Relaxed structures: Mg2Cd5Se2Te5

One point defect at a time was put into Mg2Cd5Se2Te5: Se vacancy (next to 1 Cd and 3 Mg); Se-on-Cd antisite (site 4 of 5). The perfect cell has 42 atoms. Its lattice was held, and the atoms relaxed.

Mg2Cd5Se2Te5 (Cm), relaxed in r2SCAN (VASP):
{"group": "Cm", "cell": {"a": 7.841, "b": 4.527, "c": 25.961, "beta": 95.78}, "sites": [["Cd", "2a", 0.1441, 0, 0.4322], ["Cd", "2a", 0.2111, 0.5, 0.1333], ["Cd", "2a", 0.2858, 0, 0.8574], ["Cd", "2a", 0.3606, 0.5, 0.5818], ["Cd", "2a", 0.4275, 0, 0.2827], ["Mg", "2a", 0.0759, 0.5, 0.7279], ["Mg", "2a", 0.495, 0.5, 0.9851], ["Se", "2a", 0.1091, 0.5, 0.8274], ["Se", "2a", 0.3202, 0, 0.9606], ["Te", "2a", 0.031, 0, 0.0932], ["Te", "2a", 0.1806, 0, 0.5418], ["Te", "2a", 0.2475, 0.5, 0.2428], ["Te", "2a", 0.3972, 0.5, 0.6916], ["Te", "2a", 0.4641, 0, 0.3922]]}

Mg2Cd5Se2Te5 (started in Cm), relaxed in PBEsol (VASP) (doubtful: it relaxed to a cell whose proportions differ from the given one's by over 8%):
{"group": "R3m", "cell": {"a": 4.496, "c": 76.795}, "sites": [["Cd", "3a", 0, 0, 0.1439], ["Cd", "3a", 0, 0, 0.2859], ["Cd", "3a", 0, 0, 0.4276], ["Cd", "3a", 0, 0, 0.7113], ["Cd", "3a", 0, 0, 0.8603], ["Mg", "3a", 0, 0, 0.5759], ["Mg", "3a", 0, 0, 0.9951], ["Se", "3a", 0, 0, 0.3204], ["Se", "3a", 0, 0, 0.6094], ["Te", "3a", 0, 0, 0.0314], ["Te", "3a", 0, 0, 0.1804], ["Te", "3a", 0, 0, 0.4641], ["Te", "3a", 0, 0, 0.7478], ["Te", "3a", 0, 0, 0.8968]]}

A neutral Se vacancy (next to 1 Cd and 3 Mg) in Mg2Cd5Se2Te5 (Cm), 42-atom cell, relaxed in r2SCAN (VASP):
41
Lattice="6.7906 -3.9205 0 0 7.8411 0 -2.2635 1.3068 25.8295" pbc="T T T"
Mg 6.684 -3.302 0.307
Mg 3.938 -0.217 0.307
Mg 2.088 4.022 0.708
Se 2.163 1.393 1.138
Se 4.402 5.271 1.138
Cd 0.297 5.056 2.808
Cd 2.37 1.248 3.913
Cd 4.631 5.165 3.913
Se 4.742 2.49 4.282
Se 0.102 2.587 4.433
Se 2.338 6.459 4.433
Mg 4.682 2.524 6.866
Mg 0.097 2.588 6.986
Mg 2.334 6.464 6.986
Te 4.605 -0.05 7.943
Te 0.083 -0.043 7.943
Te 2.41 3.836 7.913
Cd 2.332 3.881 10.739
Cd 4.578 -0.019 10.766
Cd 0.042 7.806 10.766
Te 4.574 -2.637 11.833
Te 2.307 1.278 11.833
Te 0.063 5.191 11.826
Cd 0.006 5.224 14.65
Cd 2.273 1.306 14.654
Cd 4.533 5.22 14.654
Te 2.268 -1.31 15.721
Te 0.005 2.611 15.721
Te 4.531 2.612 15.732
Cd -0.03 2.643 18.541
Cd 2.223 6.545 18.541
Cd 4.472 2.645 18.56
Te -0.04 0.023 19.602
Te 4.488 0.023 19.602
Te 2.209 3.952 19.651
Cd 4.501 0.03 22.416
Cd -0.039 7.849 22.416
Cd 2.076 4.029 22.484
Te 2.216 1.369 23.461
Te 4.449 5.237 23.461
Te -0.145 5.311 23.648

A neutral Se vacancy (next to 1 Cd and 3 Mg) in Mg2Cd5Se2Te5 (Cm), 42-atom cell, relaxed in PBEsol (VASP) (doubtful: it relaxed to a cell whose proportions differ from the given one's by over 8%):
41
Lattice="6.744 -3.8937 0 0 7.7873 0 -2.248 1.2979 25.5983" pbc="T T T"
Mg 4.41 -0.046 0.525
Mg -0.004 0.098 0.525
Mg 2.298 3.865 0.541
Se 2.244 1.304 1.081
Se 4.488 5.192 1.081
Cd 0.008 5.187 2.739
Cd 4.501 -2.598 3.791
Cd 2.252 1.295 3.791
Se 4.586 2.544 4.264
Se 0.004 2.69 4.268
Se 2.169 6.439 4.268
Mg 0.002 2.648 6.847
Mg 4.545 2.567 6.844
Mg 2.204 6.462 6.847
Te 0.002 0.037 7.855
Te 4.465 -0.02 7.855
Te 2.284 3.873 7.854
Cd 0.002 0.007 10.667
Cd 4.491 -0.006 10.667
Cd 2.255 3.889 10.666
Te 2.251 1.298 11.733
Te 0.001 5.191 11.711
Te 4.497 5.189 11.733
Cd 2.254 1.3 14.544
Cd -0.005 5.194 14.523
Cd 4.497 5.185 14.544
Te 0.001 2.6 15.586
Te 4.5 2.593 15.611
Te 2.245 6.487 15.586
Cd 0 2.598 18.395
Cd 4.497 2.595 18.429
Cd 2.246 6.488 18.395
Te 0.008 0.007 19.462
Te 4.494 -0.011 19.462
Te 2.24 3.899 19.464
Cd 0.034 0.017 22.27
Cd 4.498 -0.038 22.27
Cd 2.211 3.915 22.273
Te 2.287 1.321 23.332
Te 4.496 5.147 23.332
Te -0.041 5.215 23.34

A neutral Se-on-Cd antisite (site 4 of 5) in Mg2Cd5Se2Te5 (Cm), 42-atom cell, relaxed in r2SCAN (VASP):
42
Lattice="6.7906 -3.9205 0 0 7.8411 0 -2.2635 1.3068 25.8295" pbc="T T T"
Mg -0.009 0.005 0.383
Mg 4.515 0.005 0.393
Mg 2.253 3.928 0.393
Se 4.526 -2.613 1.01
Se 2.253 1.311 1.013
Se -0.009 5.234 1.013
Cd 4.568 -2.637 3.676
Cd 2.28 1.284 3.682
Cd 0.028 5.225 3.682
Se 2.314 -1.336 4.434
Se 0.028 2.614 4.454
Se 4.541 2.589 4.454
Mg 2.337 -1.349 7.005
Mg 0.031 2.645 7.023
Mg 4.516 2.571 7.023
Te 0.043 -0.025 7.756
Te 4.562 -0.018 8.011
Te 2.296 3.9 8.011
Se 0.874 -0.504 10.496
Cd 4.611 -0.21 10.844
Cd 2.488 3.953 10.844
Te 4.801 -2.772 11.876
Te 2.411 1.232 11.892
Te 0.139 5.137 11.892
Cd 4.289 -2.476 14.568
Cd 2.061 1.378 14.752
Cd -0.163 5.367 14.752
Te -0.207 2.712 15.685
Te 4.338 2.744 15.685
Te 2.11 -1.218 15.78
Cd -0.101 2.676 18.514
Cd 4.422 2.67 18.514
Cd 2.168 -1.252 18.612
Te -0.113 0.065 19.56
Te 4.444 0.067 19.574
Te 2.164 3.959 19.574
Cd -0.06 0.035 22.388
Cd 4.479 0.037 22.401
Cd 2.207 3.943 22.401
Te 4.472 -2.582 23.422
Te 2.209 1.33 23.429
Te -0.048 5.263 23.429

A neutral Se-on-Cd antisite (site 4 of 5) in Mg2Cd5Se2Te5 (Cm), 42-atom cell, relaxed in PBEsol (VASP) (doubtful: it relaxed to a cell whose proportions differ from the given one's by over 8%):
42
Lattice="6.744 -3.8937 0 0 7.7873 0 -2.248 1.2979 25.5983" pbc="T T T"
Mg -0.007 0.004 0.375
Mg 4.485 0.004 0.387
Mg 2.239 3.901 0.387
Se 4.496 -2.596 0.995
Se 2.239 1.302 0.999
Se -0.008 5.197 0.999
Cd 4.534 -2.618 3.642
Cd 2.266 1.277 3.649
Cd 0.027 5.187 3.649
Se 2.296 -1.325 4.386
Se 0.028 2.593 4.408
Se 4.512 2.573 4.408
Mg 2.33 -1.345 6.958
Mg 4.464 2.547 6.977
Mg 0.026 2.648 6.977
Te 0.039 -0.023 7.7
Te 4.523 -0.017 7.995
Te 2.276 3.878 7.995
Se 0.857 -0.495 10.38
Cd 4.58 -0.229 10.804
Cd 2.488 3.935 10.804
Te 4.824 -2.785 11.786
Te 2.401 1.23 11.787
Te 0.135 5.093 11.787
Cd 4.26 -2.459 14.448
Cd 2.045 1.37 14.612
Cd -0.164 5.331 14.612
Te -0.207 2.696 15.537
Te 4.306 2.724 15.537
Te 2.092 -1.208 15.631
Cd -0.1 2.659 18.34
Cd 4.391 2.651 18.34
Cd 2.15 -1.242 18.435
Te -0.115 0.066 19.369
Te 4.412 0.066 19.383
Te 2.149 3.933 19.383
Cd -0.062 0.036 22.17
Cd 4.443 0.039 22.182
Cd 2.188 3.92 22.182
Te 4.438 -2.562 23.187
Te 2.189 1.324 23.195
Te -0.052 5.229 23.195
